Crystal record: BaPdGa (P213)

The starting structure is a calculated one from the Alexandria database (agm002338552).

r2SCAN: meta-GGA DFT (our DFT code), gave the structure
HSE06: hybrid DFT (our DFT code), at the r2SCAN geometry
PBEsol: plane-wave DFT (our DFT code), relaxed for itself
SevenNet-0: machine-learned potential, relaxed for itself

Computing times, on virtual CPUs of a shared AMD EPYC server
Method | k-points | One run
r2SCAN (our DFT code) | 5×5×5 | 79 s on 1 CPU
r2SCAN (VASP) | 5×5×5 | not given
PBEsol (our DFT code) | 5×5×5 | 50 s on 1 CPU
r2SCAN+SOC (our DFT code) | 5×5×5 | 2.1 min on 2 CPUs
HSE06 (our DFT code) | 5×5×5 | 86 s on 8 CPUs
HSE12 (our DFT code) | 5×5×5 | 96 s on 8 CPUs
SevenNet-0 | n/a | under 1 s on 1 CPU
One run is the wall time to compute the 12-atom cell from scratch, at fixed geometry with those k-points, plus any analysis of its bands, orbitals and charges, which differs between methods.

HSE06 tends to make a metal's bands too wide and its moments too large, so a GGA is often nearer to measurement. The density of states is a broadened average over interpolated bands, and can be 20% or more from the value at the Fermi level itself.

The crystal is cubic (P213). Its primitive cell in POSCAR format:
BaPdGa
1.0
6.8922 0 0
0 6.8922 0
0 0 6.8922
Ga Pd Ba
4 4 4
Direct
0.4015 0.4015 0.4015
0.0985 0.5985 0.9015
0.9015 0.0985 0.5985
0.5985 0.9015 0.0985
0.8363 0.8363 0.8363
0.6637 0.1637 0.3363
0.3363 0.6637 0.1637
0.1637 0.3363 0.6637
0.096 0.096 0.096
0.404 0.904 0.596
0.596 0.404 0.904
0.904 0.596 0.404

Formation energy (eV/atom): r2SCAN gives −0.711, PBEsol gives −0.635, SevenNet-0 gives −0.698
Volume per atom (Å³): r2SCAN gives 27.28, PBEsol gives 26.40, SevenNet-0 gives 27.66
Bulk modulus (GPa): PBEsol gives 50, SevenNet-0 gives 45
Density of states within 0.4 eV of E_F (states/eV per atom): r2SCAN gives 0.64, HSE06 gives 0.57, PBEsol gives 0.68
Shear modulus (GPa): PBEsol gives 9, SevenNet-0 gives 6
Debye temperature from elasticity (K): PBEsol gives 135, SevenNet-0 gives 113
Highest phonon at Γ (cm⁻¹): PBEsol gives 218, SevenNet-0 gives 176

It has no band gap in r2SCAN. It has none in HSE06 or HSE12 either.

At 0 K, PBEsol finds no imaginary vibration at the zone centre.